Crystal record: V2MoNi (P4/mmm)

The starting structure is a calculated one from the Alexandria database (agm001229824).

Method
The geometry is from r2SCAN (our DFT code, 500 eV cutoff) under symmetry constraints. Single-point runs followed with the hybrid HSE06 (our DFT code). Values from PBEsol (our DFT code) follow a separate relaxation.

Computing times, on virtual CPUs of a shared AMD EPYC server
Method | k-points | One run
r2SCAN (our DFT code) | 9×9×12 | 25 s on 1 CPU
r2SCAN (GPAW) | 9×9×12 | not given
PBEsol (our DFT code) | 9×9×12 | 18 s on 1 CPU
v2-sregTM (VASP) | 9×9×12 | not given
rSCAN (GPAW) | 9×9×12 | not given
HSE06 (our DFT code) | 7×7×10 | 42 s on 2 CPUs
HSE12s (our DFT code) | 7×7×10 | 48 s on 2 CPUs
One run is the wall time to compute the 4-atom cell from scratch, at fixed geometry with those k-points, plus any analysis of its bands, orbitals and charges, which differs between methods.

A machine-learned potential finds that this structure, once disturbed, distorts and gains at least 11 meV per atom. The properties listed below are for a state with no moment on Ni. HSE06 tends to make a metal's bands too wide and its moments too large, so a GGA is often nearer to measurement. The density of states is a broadened average over interpolated bands, and can be 20% or more from the value at the Fermi level itself. The k-mesh alone can make changes of about 3% in the density of states, so its trend here is hardly resolved.

Structure
data_V2MoNi
_symmetry_space_group_name_H-M 'P4/mmm'
_symmetry_Int_Tables_number 123
_cell_length_a 4.111
_cell_length_b 4.111
_cell_length_c 3.103
_cell_angle_alpha 90
_cell_angle_beta 90
_cell_angle_gamma 90
loop_
_atom_site_label
_atom_site_fract_x
_atom_site_fract_y
_atom_site_fract_z
V1 0 0.5 0.5
Ni1 0.5 0.5 0
Mo1 0 0 0

Stability
At 0 K, PBEsol finds no imaginary vibration at the zone centre, though the machine-learned potential PET-OMat-S finds it unstable, with imaginary vibration in a supercell of 64 atoms (down to 136i cm⁻¹).

Properties
Property | r2SCAN | HSE06 | PBEsol
Formation energy (eV/atom) | −0.071 | n/a | −0.083
Volume per atom (Å³) | 13.11 | n/a | 12.88
Bulk modulus (GPa) | n/a | n/a | 229
Density of states at E_F (states/eV per atom) | 1.24 | 0.92 | 1.27
Shear modulus (GPa) | n/a | n/a | 83

It has no band gap in r2SCAN, and the states at the Fermi level are mainly V d and Ni d. It has none in HSE06 or HSE12s either.